BeZn3O4 (P-4m2)

This crystal was modelled from BeZn3Te4 (P-4m2; itself made from ZnTe by substitution) by replacing Te by O.

Our DFT code relaxed the cell in r2SCAN, with our DFT code's soft PAW datasets, plane waves to 500 eV, Gaussian smearing of 0.02 eV. That geometry also served for the hybrid HSE06 (our DFT code). A copy was also relaxed with PBEsol (our DFT code) and the machine-learned potential MACE-MPA-0+D3(BJ).

Computing times, on virtual CPUs of a shared AMD EPYC server
Method | k-points | One run
r2SCAN (our DFT code) | 9×9×3 | 22 s on 1 CPU
PBEsol (our DFT code) | 9×9×3 | 15 s on 1 CPU
r2SCAN+D3(BJ) (our DFT code) | 9×9×3 | 14 s on 1 CPU
TASK (VASP) | 9×9×3 | not given
HSE06 (our DFT code) | 5×5×2 | 48 s on 1 CPU
DD-RSH-CAM (our DFT code) | 5×5×2 | 41 s on 1 CPU
HSE06+BSE (VASP) | 12×12×4 | not given
MACE-MPA-0+D3(BJ) | n/a | under 1 s on 1 CPU
One run is the wall time to compute the 8-atom cell from scratch, at fixed geometry with those k-points, plus any analysis of its bands, orbitals and charges, which differs between methods. One run of DD-RSH-CAM (our DFT code) leaves out the run for its permittivity. The time of a method with +BSE in its name includes its semilocal bands and screening, but not the run whose gap it borrows.

Tetragonal, P-4m2 (No. 115), with a = 3.034 Å, c = 9.031 Å
Be 1b (1/2, 1/2, 0)
Zn 2e (0, 0, 0.227), 1c (1/2, 1/2, 1/2)
O 2g (0, 1/2, 0.364), 2g (1/2, 0, 0.090)

Be has 4 O at 1.72 Å; Zn has 4 O at 1.95 to 1.96 Å.

Band gap (eV): r2SCAN gives 1.78, HSE06 gives 3.05, PBEsol gives 1.23
Formation energy (eV/atom): r2SCAN gives −1.884, PBEsol gives −1.727, MACE-MPA-0+D3(BJ) gives −1.824
Volume per atom (Å³): r2SCAN gives 10.39, PBEsol gives 10.37, MACE-MPA-0+D3(BJ) gives 10.63
Mean static permittivity: r2SCAN gives 9.3
Bulk modulus (GPa): PBEsol gives 158, MACE-MPA-0+D3(BJ) gives 146
Harmonic-mean electron mass (m_e): r2SCAN gives 0.275, PBEsol gives 0.233
Harmonic-mean hole mass (m_e): r2SCAN gives 0.74, PBEsol gives 0.62
Long-wavelength refractive index: r2SCAN gives 1.99

In r2SCAN the gap is direct; the valence edge is mainly O p and Zn d; the conduction edge is mainly Zn s and O s. The hybrid DD-RSH-CAM in our DFT code disagrees on the band gap, giving 4.71 eV. Excitons were added by the Bethe-Salpeter equation (HSE06+BSE, in VASP), on r2SCAN bands moved rigidly to the gap of HSE06. The equation's k-mesh and limited bands can put its refractive index 5% off, or 10% near the absorption edge. HSE06's gap is often 1 to 3 eV too narrow in a wide-gap crystal, and about 1 eV in a thin film, which puts the excitons too low by as much, and an index up to 15% too high. In HSE06+BSE, the mean refractive index at 589 nm is 2.09.

At 0 K, r2SCAN finds no imaginary vibration at the zone centre.